Rb4B4Se9S3 (P1)

Rb4B4Se9S3 was modelled from RbBSe3 (P21/c) by replacing 25% of the Se by S in an ordered pattern.

Method
r2SCAN: meta-GGA DFT (VASP), gave the structure
HSE06@PBE: hybrid DFT (GPAW), at the r2SCAN geometry

Computing times, on virtual CPUs of a shared server
Method | k-points | One run
r2SCAN (VASP) | 3×2×4 | not given
r2SCAN (GPAW) | 3×2×4 | 7.4 min on 8 CPUs
MS2 (GPAW) | 3×2×4 | 9.5 min on 8 CPUs
HSE06@PBE (GPAW) | 2×1×2 | 93 s on 4 CPUs
One run is the wall time to compute the 20-atom cell from scratch, at fixed geometry with those k-points, plus any analysis of its bands, orbitals and charges, which differs between methods.

The HSE06@PBE k-mesh misses a band edge, which was reached by a step of 0.09 eV along the r2SCAN bands. The formation energy's elemental references include the S8 molecule.

Structure
The crystal is triclinic (P1). Its primitive cell in POSCAR format:
Rb4B4Se9S3
1.0
-0.0027 1.8232 7.0494
-12.4264 0.0258 -0.0022
0.0129 -6.0988 0.0422
B Se S Rb
4 9 3 4
Direct
0.2929 0.2273 0.3098
0.6995 0.732 0.192
0.7025 0.7688 0.6778
0.2925 0.273 0.8102
0.0572 0.1791 0.8309
0.9442 0.6767 0.6808
0.9405 0.8231 0.1795
0.0559 0.3195 0.3318
0.8031 0.9113 0.8348
0.8028 0.5882 0.3354
0.455 0.1921 0.6249
0.5376 0.6979 0.8738
0.4536 0.3095 0.1256
0.1974 0.4007 0.6569
0.2003 0.0989 0.1552
0.5555 0.7975 0.3815
0.7409 0.0785 0.287
0.264 0.5777 0.2229
0.2598 0.9264 0.6972
0.7447 0.4218 0.7919

Properties
Property | r2SCAN | HSE06@PBE
Band gap (eV) | 2.00 | 2.66
Formation energy (eV/atom) | −0.716 | n/a
Volume per atom (Å³) | 26.76 | n/a
Harmonic-mean electron mass (m_e) | 1.293 | n/a

In r2SCAN the gap is indirect; the valence edge is mainly Se p; the conduction edge is mainly Se p. Local-orbital LDA in the program CP2K disagrees on the volume per atom, giving 24.19 Å³.

Stability
At 0 K, the machine-learned potential PET-MAD-S 1.6+D3(BJ) finds no imaginary vibration in a supercell of 80 atoms.